Relaxed structures: TiPd3

Films of TiPd3 with (111) faces were cut to different thicknesses. Each has the bulk's composition, and bare surfaces. The in-plane lattice was held at the bulk's, and all atoms relaxed.

The (111) surface of TiPd3 (Pm-3m), 4.5 Å film, relaxed in PBEsol (VASP):
8
Lattice="5.4674 0 0 -2.7337 4.7349 0 0 0 15.2346" pbc="T T F"
Pd 0 1.594 6.477
Pd -1.353 3.938 6.477
Pd 1.353 3.938 6.477
Ti 2.734 1.578 6.782
Ti 0 3.157 8.453
Pd 1.38 0.797 8.758
Pd 4.087 0.797 8.758
Pd 2.734 3.141 8.758

The (111) surface of TiPd3 (Pm-3m), 6.7 Å film, relaxed in PBEsol (VASP):
12
Lattice="5.4674 0 0 -2.7337 4.7349 0 0 0 17.4692" pbc="T T F"
Pd 0 1.607 6.524
Pd -1.342 3.932 6.524
Pd 1.342 3.932 6.524
Ti 2.734 1.578 6.63
Pd 1.367 0.789 8.735
Pd 4.101 0.789 8.735
Ti 0 3.157 8.735
Pd 2.734 3.157 8.735
Ti 0 0 10.839
Pd -1.342 2.382 10.945
Pd 1.342 2.382 10.945
Pd 0 4.706 10.945

The (111) surface of TiPd3 (Pm-3m), 8.9 Å film, relaxed in PBEsol (VASP):
16
Lattice="5.4674 0 0 -2.7337 4.7349 0 0 0 19.7038" pbc="T T F"
Pd 0 1.597 6.49
Pd -1.351 3.936 6.49
Pd 1.351 3.936 6.49
Ti 2.734 1.578 6.692
Ti 0 3.157 8.545
Pd 1.363 0.787 8.745
Pd 4.105 0.787 8.745
Pd 2.734 3.161 8.745
Pd -1.363 2.37 10.958
Pd 1.363 2.37 10.958
Pd 0 4.73 10.958
Ti 0 0 11.159
Ti 2.734 1.578 13.012
Pd 0 1.56 13.214
Pd -1.383 3.955 13.214
Pd 1.383 3.955 13.214
